Crystal record: Cu2PdAuSn2 (P4/nmm)

This crystal was built from CuAuSn (I4/mmm) by making a 2 + 2 superlattice of Au and Pd (001) planes.

Structure relaxed by r2SCAN in our DFT code. Also run on that structure: the hybrid HSE06 (our DFT code). Relaxed separately: PBEsol (our DFT code) and the machine-learned potential MACE-MPA-0.

Computing times, on virtual CPUs of a shared AMD EPYC server
Method | k-points | One run
r2SCAN (our DFT code) | 8×8×3 | 92 s on 1 CPU
r2SCAN (VASP) | 8×8×3 | not given
PBEsol (our DFT code) | 8×8×3 | 52 s on 1 CPU
r2SCAN+SOC (our DFT code) | 8×8×3 | 4.5 min on 2 CPUs
HSE06 (our DFT code) | 8×8×3 | 78 s on 8 CPUs
HSE03+SOC (our DFT code) | 8×8×3 | 7.1 min on 16 CPUs
MACE-MPA-0 | n/a | under 1 s on 1 CPU
One run is the wall time to compute the 12-atom cell from scratch, at fixed geometry with those k-points, plus any analysis of its bands, orbitals and charges, which differs between methods.

HSE06 tends to make a metal's bands too wide and its moments too large, so a GGA is often nearer to measurement. The density of states is a broadened average over interpolated bands, and can be 20% or more from the value at the Fermi level itself.

The crystal is tetragonal (P4/nmm). Its primitive cell in extended XYZ format, in Å:
12
Lattice="0 -3.9768 0 -3.9768 0 0 0 0 -13.1355" pbc="T T T"
Cu -1.988 0 -13.081
Cu 0 -1.988 -6.622
Cu 0 -1.988 -13.081
Cu -1.988 0 -6.622
Sn 0 0 -8.688
Sn -1.988 -1.988 -2.093
Sn -1.988 -1.988 -11.015
Sn 0 0 -4.474
Pd 0 0 -11.385
Pd -1.988 -1.988 -8.318
Au -1.988 -1.988 -4.873
Au 0 0 -1.695

Property | Method and value
Formation energy (eV/atom) | r2SCAN gives −0.144, PBEsol gives −0.201, MACE-MPA-0 gives −0.178
Volume per atom (Å³) | r2SCAN gives 17.31, PBEsol gives 16.99, MACE-MPA-0 gives 18.05
Bulk modulus (GPa) | PBEsol gives 121, MACE-MPA-0 gives 88
Density of states within 0.4 eV of E_F (states/eV per atom) | r2SCAN gives 0.32, HSE06 gives 0.27, PBEsol gives 0.33

It has no band gap in r2SCAN. It has none in HSE06 or HSE03+SOC either.

At 0 K, PBEsol finds no imaginary vibration at the zone centre.